Crystal record: CuCo2As2O8 (P1)

The starting structure is that of CuZn2As2O8 (P-1), with Zn replaced by Co.

VASP relaxed the atoms and the lattice in PBE+U, with PBE PAW potentials (O, Co, Cu, As), a 520 eV cutoff, Gaussian smearing of 0.05 eV, U = 3.32 eV on Co d and 5×5×4 k-points along the computed cell's own vectors. r2SCAN was run once at that geometry, with no U, from the same starting spins. The spins are collinear and spin–orbit coupling is left out, so no moment has an orbital part. An atom's moment is the part within a sphere round it, so the atoms' moments needn't add up to the cell's. In a test, such moments on V to Ni lay typically 0.2 to 0.4 μB from measured ordered moments. In a test, a search of spin orders like the one below ended with antiparallel spins for three in four known antiferromagnets, and with parallel ones for seven in eight ferromagnets.

Computing times, on virtual CPUs of a shared server
Method | k-points | Work | Runs | Total CPU time
PBE+U (VASP) | 5×5×4 | 1 cell of 13 atoms, relaxed | 24 | 24 h
r2SCAN (VASP) | 5×5×4 | 1 cell of 13 atoms, fixed geometry | 1 | 58 min
A total includes any relaxation, mostly from another method's geometry, and further runs for band edges, spin states, other properties or references, whose cells and meshes can differ.

The relaxed crystal lies within 0.1 Å of the higher symmetry P-1. In a test of crystals so near a higher symmetry, about one in twenty had stopped over 1 meV per atom short of its minimum. The PBE+U formation energy is against the pure elements, each relaxed by the same method but with no U on Co. It includes the fitted corrections of Wang et al. (2021) that the Materials Project uses: −0.687 eV for each O and −1.638 eV for each Co. In a test on known compounds, such values lay typically 0.05 eV per atom from measured enthalpies, and over 0.18 in one case of ten. It doesn't show whether the crystal is stable against other compounds.

The crystal is triclinic, P1 (No. 1), with a = 5.129 Å, b = 5.431 Å, c = 6.775 Å, α = 70.7°, β = 87.3°, γ = 68.2°. These and the sites are of the conventional cell, and the computed one has 13 atoms.

Element | Site | Position | Spin moment in PBE+U (μB) | Spin moment in r2SCAN (μB)
O | 1a | 0.2643, 0.2995, 0.4823 | 0.08 | 0.02
O | 1a | 0.7353, 0.7003, 0.5138 | 0.05 | −0.02
O | 1a | 0.3718, 0.8180, 0.8415 | −0.03 | −0.06
O | 1a | 0.6306, 0.1806, 0.1542 | 0.05 | 0.07
O | 1a | 0.0888, 0.3534, 0.8729 | 0.00 | 0.00
O | 1a | 0.1867, 0.8681, 0.3349 | 0.10 | 0.05
O | 1a | 0.8151, 0.1296, 0.6597 | 0.06 | −0.04
O | 1a | 0.9120, 0.6447, 0.1233 | 0.01 | 0.00
Co | 1a | 0.2212, 0.2577, 0.1791 | 2.75 | 2.75
Co | 1a | 0.7821, 0.7400, 0.8173 | −2.72 | −2.72
Cu | 1a | 0.5023, 0.4983, 0.4971 | 0.59 | −0.01
As | 1a | 0.8654, 0.8503, 0.2810 | 0.00 | 0.00
As | 1a | 0.1367, 0.1480, 0.7149 | 0.00 | 0.00

Net spin moment of the 13-atom cell: PBE+U gives 1.00 μB, r2SCAN gives 0.05 μB
Formation energy: PBE+U gives −1.495 eV/atom
Volume: PBE+U gives 12.67 Å³ per atom

In PBE+U the state given has antiparallel spins that don't cancel, and a gap at the computed k-points. Its spins started with sizes of 0.6 μB on Co. The crystal was first relaxed from a start with parallel spins, and two other patterns of signs were then tried at that geometry. The lower lay 3 meV per atom of Co below the first state, so it was relaxed in its turn and was taken further. The first had parallel spins, with a net moment of 6.04 μB for this cell. So small a difference leaves the true order open. While the symmetry was kept, the lowest of these states had partly filled d levels and no gap. So it was relaxed again with no symmetry, which lets the d orbitals fill otherwise. That lowered it by 17 meV per atom, and gave the structure and values here. The orders weren't compared again. Any distortions of under 0.02 Å were then averaged out. The crystal started in the space group P-1 and ended in P1. That change may belong to this one state at 0 K, and need not be seen in a sample. r2SCAN reached another spin state than PBE+U did.